Relaxed structures: Co3NiSi4

One point defect at a time was put into Co3NiSi4: Si vacancy (next to 6 Co, 1 Ni and 6 Si); Ni vacancy. The perfect cell has 32 atoms. Its lattice was held, and the atoms relaxed.

A neutral Si vacancy (next to 6 Co, 1 Ni and 6 Si) in Co3NiSi4 (R3), 32-atom cell, relaxed in PBE (Quantum ESPRESSO):
{"group": "R3", "cell": {"a": 12.548, "c": 7.724}, "sites": [["Co", "9b", 0.0435, 0.6981, 0.951], ["Co", "9b", 0.0467, 0.205, 0.9552], ["Co", "9b", 0.1372, 0.0145, 0.6115], ["Co", "9b", 0.1555, 0.4558, 0.948], ["Ni", "3a", 0, 0, 0.144], ["Ni", "9b", 0.1666, 0.3336, 0.4797], ["Si", "9b", 0.0197, 0.8841, 0.3888], ["Si", "9b", 0.0213, 0.3849, 0.3878], ["Si", "9b", 0.0294, 0.8212, 0.7277], ["Si", "9b", 0.1665, 0.8318, 0.1731], ["Si", "9b", 0.1894, 0.7151, 0.7155]]}

A neutral Ni vacancy in Co3NiSi4 (R3), 32-atom cell, relaxed in PBE (Quantum ESPRESSO):
{"group": "R3", "cell": {"a": 12.548, "c": 7.724}, "sites": [["Co", "9b", 0.046, 0.7008, 0.9505], ["Co", "9b", 0.0473, 0.1998, 0.9524], ["Co", "9b", 0.1329, 0.0138, 0.6183], ["Co", "9b", 0.1564, 0.4545, 0.9495], ["Ni", "9b", 0.1664, 0.3335, 0.4788], ["Si", "3a", 0, 0, 0.8543], ["Si", "9b", 0.0007, 0.5011, 0.8413], ["Si", "9b", 0.0196, 0.3852, 0.3863], ["Si", "9b", 0.0207, 0.8865, 0.3839], ["Si", "9b", 0.0324, 0.8132, 0.718], ["Si", "9b", 0.1887, 0.1415, 0.0539]]}
